Relaxed structures: In4Ga3As6Sb

In In4Ga3As6Sb, every As atom was replaced by N or P. Each began in the structure of In4Ga3As6Sb, and the atoms and the lattice relaxed within its symmetry.

In4Ga3As6Sb (R3m), relaxed in PBEsol:
{"group": "R3m", "cell": {"a": 4.224, "c": 72.521}, "sites": [["As", "3a", 0, 0, 0.1446], ["As", "3a", 0, 0, 0.287], ["As", "3a", 0, 0, 0.4287], ["As", "3a", 0, 0, 0.5711], ["As", "3a", 0, 0, 0.713], ["As", "3a", 0, 0, 0.9974], ["Ga", "3a", 0, 0, 0.5374], ["Ga", "3a", 0, 0, 0.8213], ["Ga", "3a", 0, 0, 0.9636], ["In", "3a", 0, 0, 0.1082], ["In", "3a", 0, 0, 0.2506], ["In", "3a", 0, 0, 0.3925], ["In", "3a", 0, 0, 0.6768], ["Sb", "3a", 0, 0, 0.8578]]}

In4Ga3N6Sb (R3m), unstable to distortion according to a learned potential, relaxed in PBEsol:
{"group": "R3m", "cell": {"a": 3.389, "c": 67.095}, "sites": [["Ga", "3a", 0, 0, 0.0295], ["Ga", "3a", 0, 0, 0.1926], ["Ga", "3a", 0, 0, 0.4451], ["In", "3a", 0, 0, 0.3221], ["In", "3a", 0, 0, 0.6114], ["In", "3a", 0, 0, 0.7371], ["In", "3a", 0, 0, 0.9007], ["N", "3a", 0, 0, 0.0008], ["N", "3a", 0, 0, 0.2903], ["N", "3a", 0, 0, 0.4159], ["N", "3a", 0, 0, 0.5795], ["N", "3a", 0, 0, 0.7048], ["N", "3a", 0, 0, 0.8682], ["Sb", "3a", 0, 0, 0.1521]]}

In4Ga3P6Sb (R3m), relaxed in PBEsol:
{"group": "R3m", "cell": {"a": 4.094, "c": 70.367}, "sites": [["Ga", "3a", 0, 0, 0.5388], ["Ga", "3a", 0, 0, 0.8201], ["Ga", "3a", 0, 0, 0.964], ["In", "3a", 0, 0, 0.1074], ["In", "3a", 0, 0, 0.2514], ["In", "3a", 0, 0, 0.3921], ["In", "3a", 0, 0, 0.6767], ["P", "3a", 0, 0, 0.1437], ["P", "3a", 0, 0, 0.2876], ["P", "3a", 0, 0, 0.4281], ["P", "3a", 0, 0, 0.572], ["P", "3a", 0, 0, 0.7128], ["P", "3a", 0, 0, 0.9975], ["Sb", "3a", 0, 0, 0.8577]]}

In4Ga3P6Sb (R3m), held on the lattice of In4Ga3As6Sb, relaxed in r2SCAN:
{"group": "R3m", "cell": {"a": 4.237, "c": 72.765}, "sites": [["Ga", "3a", 0, 0, 0.0357], ["Ga", "3a", 0, 0, 0.1796], ["Ga", "3a", 0, 0, 0.4612], ["In", "3a", 0, 0, 0.3233], ["In", "3a", 0, 0, 0.6081], ["In", "3a", 0, 0, 0.7488], ["In", "3a", 0, 0, 0.8928], ["P", "3a", 0, 0, 0.0024], ["P", "3a", 0, 0, 0.2872], ["P", "3a", 0, 0, 0.428], ["P", "3a", 0, 0, 0.5719], ["P", "3a", 0, 0, 0.7126], ["P", "3a", 0, 0, 0.8565], ["Sb", "3a", 0, 0, 0.1418]]}

In4Ga3P6Sb (R3m), held on the lattice of In4Ga3As6Sb, relaxed in PBEsol:
{"group": "R3m", "cell": {"a": 4.224, "c": 72.521}, "sites": [["Ga", "3a", 0, 0, 0.539], ["Ga", "3a", 0, 0, 0.8201], ["Ga", "3a", 0, 0, 0.9643], ["In", "3a", 0, 0, 0.1071], ["In", "3a", 0, 0, 0.2513], ["In", "3a", 0, 0, 0.3919], ["In", "3a", 0, 0, 0.6767], ["P", "3a", 0, 0, 0.1434], ["P", "3a", 0, 0, 0.2875], ["P", "3a", 0, 0, 0.428], ["P", "3a", 0, 0, 0.5721], ["P", "3a", 0, 0, 0.7128], ["P", "3a", 0, 0, 0.9977], ["Sb", "3a", 0, 0, 0.8581]]}
